Crystal record: Fe2STe (P-6m2)

The starting structure is that of FeS (P6_3/mmc), with 1/2 of the S replaced by Te in one ordered arrangement.

Method
PBE: plane-wave DFT (VASP), gave the structure
SevenNet-l3i5: machine-learned potential, relaxed for itself

Computing times, on virtual CPUs of a shared server
Method | k-points | One run
PBE (VASP) | 11×11×7 | 95 s on 1 CPU
SevenNet-l3i5 | n/a | under 1 s on 1 CPU
One run is the wall time to compute the 4-atom cell from scratch, at fixed geometry with those k-points, plus any analysis of its bands, orbitals and charges, which differs between methods.

A machine-learned potential finds that this structure, once disturbed, distorts and gains at least 42 meV per atom. The density of states is a broadened average over interpolated bands, and can be 20% or more from the value at the Fermi level itself. The formation energy's elemental references include the S8 molecule. The Fermi velocity is from interpolated bands, which at times puts it 10 to 20% too low. Bulk Fe2STe was computed with parallel spins. At its relaxed geometry under PBE, the lower of two antiparallel starts ends about 100 meV per magnetic atom higher, and no other order was tried.

Structure
The crystal is hexagonal (P-6m2). Its primitive cell in POSCAR format:
Fe2STe
1.0
3.7881 0 0
-1.894 3.2806 0
0 0 5.3761
S Fe Te
1 2 1
Direct
0.6667 0.3333 0.5
0 0 0.2878
0 0 0.7122
0.3333 0.6667 0

Stability
At 0 K, SevenNet-l3i5 finds it unstable, with imaginary vibration at the zone centre (down to 92i cm⁻¹). In PBE it is unstable against its elements.

Properties
Property | PBE | SevenNet-l3i5
Formation energy (eV/atom) | 0.022 | −0.002
Spin moment per atom (μB) | 1.13 | n/a
Volume per atom (Å³) | 16.70 | 16.59
Density of states at E_F (states/eV per atom) | 1.10 | n/a
Mean Fermi velocity (10⁵ m/s) | 2.4 | n/a

It has no band gap in PBE, and the states at the Fermi level are mainly Fe d.